Na2LiTaO4 (Cm)

Na2LiTaO4 was derived from Li3TaO4 (C2/m) by replacing 66.7% of the Li by Na in an ordered pattern.

Method
Structure relaxed by r2SCAN in our DFT code. Also run on that structure: the hybrid HSE06 (our DFT code). Relaxed separately: PBEsol (our DFT code).

Computing times, on virtual CPUs of a shared AMD EPYC server
Method | k-points | One run
r2SCAN (our DFT code) | 9×9×5 | 94 s on 1 CPU
PBEsol (our DFT code) | 9×9×5 | 64 s on 1 CPU
v2-sregTM (VASP) | 9×9×5 | not given
HSE06 (our DFT code) | 5×5×3 | 46 s on 1 CPU
HSE06+BSE (VASP) | 8×8×5 | not given
One run is the wall time to compute the 8-atom cell from scratch, at fixed geometry with those k-points, plus any analysis of its bands, orbitals and charges, which differs between methods. The time of a method with +BSE in its name includes its semilocal bands and screening, but not the run whose gap it borrows.

A static permittivity above about 25 can be sensitive to the pseudopotential for Ta. Programs then differ by 10 to 40%, and two that agree can share an error.

Structure
The crystal is monoclinic, Cm (No. 8), with a = 10.525 Å, b = 3.108 Å, c = 5.688 Å, β = 101.8°. Its sites are Na 2a (0.9989, 0, 0.001), 2a (0.7437, 0, 0.224); Li 2a (0.2241, 0, 0.747); O 2a (0.9004, 0, 0.605), 2a (0.1108, 0, 0.411), 2a (0.6238, 0, 0.819), 2a (0.3973, 0, 0.189); Ta 2a (0.5011, 0, 0.504).

Properties
Band gap (eV): r2SCAN gives 3.30, HSE06 gives 4.36, PBEsol gives 2.80
Formation energy (eV/atom): r2SCAN gives −2.487, PBEsol gives −2.315
Volume per atom (Å³): r2SCAN gives 11.39, PBEsol gives 11.44
Mean static permittivity: r2SCAN gives 58.0, PBEsol gives 45.6
Bulk modulus (GPa): PBEsol gives 62
Mean electronic permittivity: r2SCAN gives 3.34, PBEsol gives 3.58

In r2SCAN the gap is indirect; the valence edge is mainly O p; the conduction edge is mainly Ta d. Local-orbital BLYP in the program SIESTA disagrees on the volume per atom, giving 12.31 Å³. Excitons were added by the Bethe-Salpeter equation (HSE06+BSE, in VASP), on r2SCAN bands moved rigidly to the gap of HSE06. In tests, such excitons' binding energies lay 10 to 90% above those of published calculations. The ions are held still. In a polar crystal their screening weakens the real binding, at times severalfold if it is well under 1 eV. The equation's k-mesh and limited bands can put its refractive index 5% off, or 10% near the absorption edge. HSE06's gap is often 1 to 3 eV too narrow in a wide-gap crystal, and about 1 eV in a thin film, which puts the excitons too low by as much, and an index up to 15% too high. In HSE06+BSE, the lowest direct exciton's binding energy is 1.43 eV and the mean refractive index at 589 nm is 1.96. The binding energy counts from the smallest direct gap, and that exciton is dark or weak.

Stability
At 0 K, r2SCAN finds no imaginary vibration at the zone centre.